AuAlI4 (R-3m)

The starting structure is that of PbI2 (R-3m), with Pb replaced by equal parts of Au and Al in one ordered arrangement.

How was it computed?
The geometry is from PBE+D3(BJ) (our DFT code, 420 eV cutoff) under symmetry constraints. Single-point runs followed with r2SCAN+D3(BJ)-ATM+SOC (our DFT code).

Computing times, on virtual CPUs of a shared Intel Xeon (Granite Rapids) server
Method | k-points | One run
PBE+D3(BJ) (our DFT code) | 11×11×11 | 2.7 min on 2 CPUs
r2SCAN+D3(BJ)-ATM+SOC (our DFT code) | 11×11×11 | 5.7 min on 6 CPUs
One run is the wall time to compute the 6-atom cell from scratch, at fixed geometry with those k-points, plus any analysis of its bands, orbitals and charges, which differs between methods.

A machine-learned potential finds that this structure, once disturbed, distorts and gains at least 29 meV per atom. The density of states is a broadened average over interpolated bands, and can be 20% or more from the value at the Fermi level itself. The formation energy's elemental references include the I2 molecule.

Where are the atoms?
{"space_group": "R-3m (No. 166, hexagonal axes)", "abc_angstrom": [4.093, 4.093, 38.495], "angles": [90, 90, 120], "sites": [["Al", "3b", 0, 0, 0.5], ["I", "6c", 0, 0, 0.1235], ["I", "6c", 0, 0, 0.289], ["Au", "3a", 0, 0, 0]]}

What does the calculation predict?
Method | Formation energy (eV/atom) | Volume per atom (Å³) | Density of states at E_F (states/eV per atom)
PBE+D3(BJ) | −0.427 | 31.02 | 0.91
r2SCAN+D3(BJ)-ATM+SOC | n/a | n/a | 0.78

It has no band gap in PBE+D3(BJ). Local-orbital LDA in the program SIESTA disagrees on the formation energy, giving −0.613 eV/atom.